Relaxed structures: NaVSe2

In NaVSe2, every V atom was replaced by Cr, In or Bi. Each began in the structure of NaVSe2, and the atoms and the lattice relaxed within its symmetry.

NaVSe2 (R-3m), spin-polarized, unstable to distortion according to a learned potential, relaxed in PBE (VASP):
{"group": "R-3m", "cell": {"a": 3.774, "c": 20.636}, "sites": [["Na", "3b", 0, 0, 0.5], ["Se", "6c", 0, 0, 0.2651], ["V", "3a", 0, 0, 0]]}

NaInSe2 (R-3m), relaxed in PBE (VASP):
{"group": "R-3m", "cell": {"a": 4.038, "c": 21.176}, "sites": [["In", "3a", 0, 0, 0], ["Na", "3b", 0, 0, 0.5], ["Se", "6c", 0, 0, 0.2598]]}

NaInSe2 (R-3m), held on the lattice of NaVSe2, relaxed in PBE (VASP):
{"group": "R-3m", "cell": {"a": 3.774, "c": 20.636}, "sites": [["In", "3a", 0, 0, 0], ["Na", "3b", 0, 0, 0.5], ["Se", "6c", 0, 0, 0.2558]]}
